Relaxed structures: TaNb2C3

A uniaxial stress strained TaNb2C3 along [0001]. Positive strain is tensile. The atoms and the rest of the lattice relaxed, so that the only stress is the imposed one.

TaNb2C3 (R32), -1.5% uniaxial strain along [0001], relaxed in PBEsol:
{"group": "R32", "cell": {"a": 5.257, "c": 8.45}, "sites": [["C", "9d", 0, 0.6649, 0], ["Nb", "6c", 0, 0, 0.1667], ["Ta", "3b", 0, 0, 0.5]]}

TaNb2C3 (R32), +1.5% uniaxial strain along [0001], relaxed in PBEsol:
{"group": "R32", "cell": {"a": 5.225, "c": 8.707}, "sites": [["C", "9d", 0, 0.6651, 0], ["Nb", "6c", 0, 0, 0.1668], ["Ta", "3b", 0, 0, 0.5]]}

TaNb2C3 (R32), +3% uniaxial strain along [0001], relaxed in PBEsol:
{"group": "R32", "cell": {"a": 5.211, "c": 8.836}, "sites": [["C", "9d", 0, 0.6651, 0], ["Nb", "6c", 0, 0, 0.1668], ["Ta", "3b", 0, 0, 0.5]]}

TaNb2C3 (R32), +3% uniaxial strain along [0001], other dimensions held, relaxed in PBEsol:
{"group": "R32", "cell": {"a": 5.24, "c": 8.836}, "sites": [["C", "9d", 0, 0.665, 0], ["Nb", "6c", 0, 0, 0.1668], ["Ta", "3b", 0, 0, 0.5]]}
